Monoclinic In3Ga4P2As5 from first principles

In3Ga4P2As5 was modelled from In3Al4P2As5 (Cm; itself made from AlAs by substitution) by replacing Al by Ga.

How was it computed?
Our DFT code relaxed the cell in HSE06, with our DFT code's soft PAW datasets, plane waves to 420 eV, Gaussian smearing of 0.02 eV, and energies, forces and stresses corrected to twice the k-points along each axis by r2SCAN's change. A copy was also relaxed with r2SCAN (our DFT code).

Computing times, on virtual CPUs of a shared AMD EPYC server
Method | k-points | One run
HSE06 (our DFT code) | 4×4×2 | 2.2 min on 2 CPUs
r2SCAN (our DFT code) | 6×6×3 | 4 min on 1 CPU
r2SCAN+D3(BJ)-ATM (our DFT code) | 6×6×3 | 73 s on 2 CPUs
DD-RSH-CAM (our DFT code) | 4×4×2 | 2.1 min on 2 CPUs
One run is the wall time to compute the 14-atom cell from scratch, at fixed geometry with those k-points, plus any analysis of its bands, orbitals and charges, which differs between methods. One run of DD-RSH-CAM (our DFT code) leaves out the run for its permittivity. Semilocal runs correct the energies, forces and stresses of HSE06 (our DFT code) for a coarse k-mesh, and a single run's time leaves them out.

The formation energy's elemental references include orthorhombic P. The HSE06 k-mesh is coarse, which can put its gap about 0.05 eV off.

What does the calculation predict?
Method | Band gap (eV) | Formation energy (eV/atom) | Volume per atom (Å³) | Bulk modulus (GPa)
HSE06 | 1.06 | −0.407 | 24.44 | 68
r2SCAN | 0.72 | −0.417 | 24.34 | 68

In HSE06 the gap is direct. LDA in the program GPAW disagrees on the band gap, giving 0.05 eV. Local-orbital LDA in the program CP2K disagrees on the band gap, giving 0.21 eV. The tight-binding model GFN1-xTB has no result, as it failed a test of convergence.

What is known of its stability?
At 0 K, PBEsol in our DFT code finds no imaginary vibration at the zone centre.

Where are the atoms?
The crystal is monoclinic (Cm). Its primitive cell in fractional coordinates:
a, b, c = 4.1, 9.19, 10.053 Å; α, β, γ = 111.51°, 90°, 102.89°
Ga 0.9977 0.9954 0.0057
Ga 0.7122 0.4245 0.1386
Ga 0.2846 0.5692 0.851
Ga 0.8595 0.7189 0.5784
P 0.15 0.2999 0.6826
P 0.9985 0.9971 0.2419
As 0.5689 0.1378 0.9786
As 0.7233 0.4466 0.3899
As 0.2762 0.5525 0.0909
As 0.8569 0.7139 0.8237
As 0.4268 0.8535 0.542
In 0.5772 0.1544 0.7231
In 0.1432 0.2863 0.4246
In 0.425 0.85 0.2791